Relaxed structures: C8H18N2S4

In C8H18N2S4, every S atom was replaced by Se or Te. Each began in the structure of C8H18N2S4, and the atoms and the lattice relaxed within its symmetry.

C8H18N2S4 (C2/m), relaxed in HSE06+D3 (VASP):
{"group": "C2/m", "cell": {"a": 14.423, "b": 7.38, "c": 6.69, "beta": 95.38}, "sites": [["C", "4i", 0.1874, 0, 0.0981], ["C", "4i", 0.2458, 0.5, 0.0613], ["C", "8j", 0.0462, 0.3335, 0.4557], ["H", "4i", 0.1153, 0, 0.0336], ["H", "4i", 0.1177, 0.5, 0.669], ["H", "4i", 0.1619, 0.5, 0.4425], ["H", "8j", 0.0378, 0.3276, 0.2919], ["H", "8j", 0.0876, 0.218, 0.5136], ["H", "8j", 0.2001, 0.1197, 0.1931], ["N", "4i", 0.0993, 0.5, 0.5126], ["S", "4i", 0.1315, 0.5, 0.9891], ["S", "4i", 0.2113, 0, 0.6968]]}

C8H18N2Se4 (C2/m), relaxed in HSE06+D3 (VASP):
{"group": "C2/m", "cell": {"a": 14.676, "b": 7.492, "c": 6.979, "beta": 93.58}, "sites": [["C", "4i", 0.1883, 0, 0.1089], ["C", "4i", 0.2469, 0.5, 0.0483], ["C", "8j", 0.0457, 0.3359, 0.4561], ["H", "4i", 0.1143, 0.5, 0.6578], ["H", "4i", 0.1173, 0, 0.0531], ["H", "4i", 0.1594, 0.5, 0.4402], ["H", "8j", 0.0387, 0.33, 0.2995], ["H", "8j", 0.0859, 0.2222, 0.5104], ["H", "8j", 0.201, 0.1179, 0.1993], ["N", "4i", 0.0974, 0.5, 0.5089], ["Se", "4i", 0.1248, 0.5, 0.9832], ["Se", "4i", 0.2075, 0, 0.7021]]}

C8H18N2Te4 (C2/m), relaxed in HSE06+D3 (VASP):
{"group": "C2/m", "cell": {"a": 15.465, "b": 7.742, "c": 7.462, "beta": 92.4}, "sites": [["C", "4i", 0.1909, 0, 0.1075], ["C", "4i", 0.2474, 0.5, 0.0413], ["C", "8j", 0.0435, 0.3411, 0.4578], ["H", "4i", 0.1078, 0.5, 0.6446], ["H", "4i", 0.1235, 0, 0.0587], ["H", "4i", 0.1516, 0.5, 0.4416], ["H", "8j", 0.0374, 0.3354, 0.3116], ["H", "8j", 0.0815, 0.2311, 0.5074], ["H", "8j", 0.2028, 0.1138, 0.1924], ["N", "4i", 0.0923, 0.5, 0.5061], ["Te", "4i", 0.1183, 0.5, 0.9775], ["Te", "4i", 0.2066, 0, 0.6991]]}

C8H18N2Te4 (C2/m), relaxed in rVV10 (our DFT code):
{"group": "C2/m", "cell": {"a": 15.303, "b": 7.485, "c": 7.501, "beta": 90.96}, "sites": [["C", "4i", 0.1868, 0, 0.1198], ["C", "4i", 0.2494, 0, 0.9674], ["C", "8j", 0.0443, 0.3332, 0.4557], ["H", "4i", 0.1091, 0.5, 0.6421], ["H", "4i", 0.1182, 0, 0.0746], ["H", "4i", 0.1551, 0.5, 0.4366], ["H", "8j", 0.0386, 0.3281, 0.3096], ["H", "8j", 0.0831, 0.2193, 0.5042], ["H", "8j", 0.1988, 0.1185, 0.2045], ["N", "4i", 0.094, 0.5, 0.503], ["Te", "4i", 0.1181, 0.5, 0.9746], ["Te", "4i", 0.2017, 0, 0.707]]}

C8H18N2Te4 (C2/m), relaxed in r2SCAN+D3(BJ) (our DFT code):
{"group": "C2/m", "cell": {"a": 15.479, "b": 7.604, "c": 7.431, "beta": 92.22}, "sites": [["C", "4i", 0.1896, 0, 0.1077], ["C", "4i", 0.248, 0.5, 0.0411], ["C", "8j", 0.0428, 0.3378, 0.4548], ["H", "4i", 0.108, 0.5, 0.6417], ["H", "4i", 0.1225, 0, 0.058], ["H", "4i", 0.1516, 0.5, 0.4367], ["H", "8j", 0.0349, 0.334, 0.3083], ["H", "8j", 0.0815, 0.2258, 0.5015], ["H", "8j", 0.2012, 0.1157, 0.1932], ["N", "4i", 0.0922, 0.5, 0.5023], ["Te", "4i", 0.1187, 0.5, 0.9757], ["Te", "4i", 0.2065, 0, 0.6968]]}

C8H18N2Se4 (C2/m), held on the lattice of C8H18N2S4, relaxed in HSE06+D3 (VASP):
{"group": "C2/m", "cell": {"a": 14.41, "b": 7.382, "c": 6.688, "beta": 95.23}, "sites": [["C", "4i", 0.1832, 0, 0.12], ["C", "4i", 0.2466, 0, 0.9554], ["C", "8j", 0.0436, 0.3338, 0.4458], ["H", "4i", 0.11, 0, 0.0624], ["H", "4i", 0.1189, 0.5, 0.6494], ["H", "4i", 0.1594, 0.5, 0.4207], ["H", "8j", 0.0283, 0.3276, 0.2833], ["H", "8j", 0.0867, 0.2184, 0.4961], ["H", "8j", 0.1978, 0.1195, 0.2145], ["N", "4i", 0.0981, 0.5, 0.494], ["Se", "4i", 0.1282, 0.5, 0.979], ["Se", "4i", 0.198, 0, 0.6948]]}

C8H18N2Se4 (C2/m), held on the lattice of C8H18N2S4, relaxed in rVV10 (our DFT code):
{"group": "C2/m", "cell": {"a": 14.425, "b": 7.142, "c": 6.718, "beta": 94.67}, "sites": [["C", "4i", 0.1833, 0, 0.1348], ["C", "4i", 0.2461, 0, 0.967], ["C", "8j", 0.0423, 0.3259, 0.4399], ["H", "4i", 0.1095, 0, 0.08], ["H", "4i", 0.1203, 0.5, 0.6397], ["H", "4i", 0.1595, 0.5, 0.4069], ["H", "8j", 0.0235, 0.321, 0.2785], ["H", "8j", 0.0867, 0.2061, 0.4844], ["H", "8j", 0.1983, 0.1243, 0.2293], ["N", "4i", 0.0982, 0.5, 0.4842], ["Se", "4i", 0.1267, 0.5, 0.9716], ["Se", "4i", 0.1958, 0, 0.7049]]}

C8H18N2Se4 (C2/m), held on the lattice of C8H18N2S4, relaxed in r2SCAN+D3(BJ) (our DFT code):
{"group": "C2/m", "cell": {"a": 14.45, "b": 7.149, "c": 6.66, "beta": 94.76}, "sites": [["C", "4i", 0.1844, 0, 0.131], ["C", "4i", 0.2472, 0, 0.9638], ["C", "8j", 0.042, 0.3281, 0.4398], ["H", "4i", 0.1114, 0, 0.0752], ["H", "4i", 0.1192, 0.5, 0.6404], ["H", "4i", 0.158, 0.5, 0.4076], ["H", "8j", 0.023, 0.3242, 0.2781], ["H", "8j", 0.0857, 0.2087, 0.4834], ["H", "8j", 0.1994, 0.1232, 0.2256], ["N", "4i", 0.0973, 0.5, 0.4847], ["Se", "4i", 0.1276, 0.5, 0.9722], ["Se", "4i", 0.1984, 0, 0.7022]]}
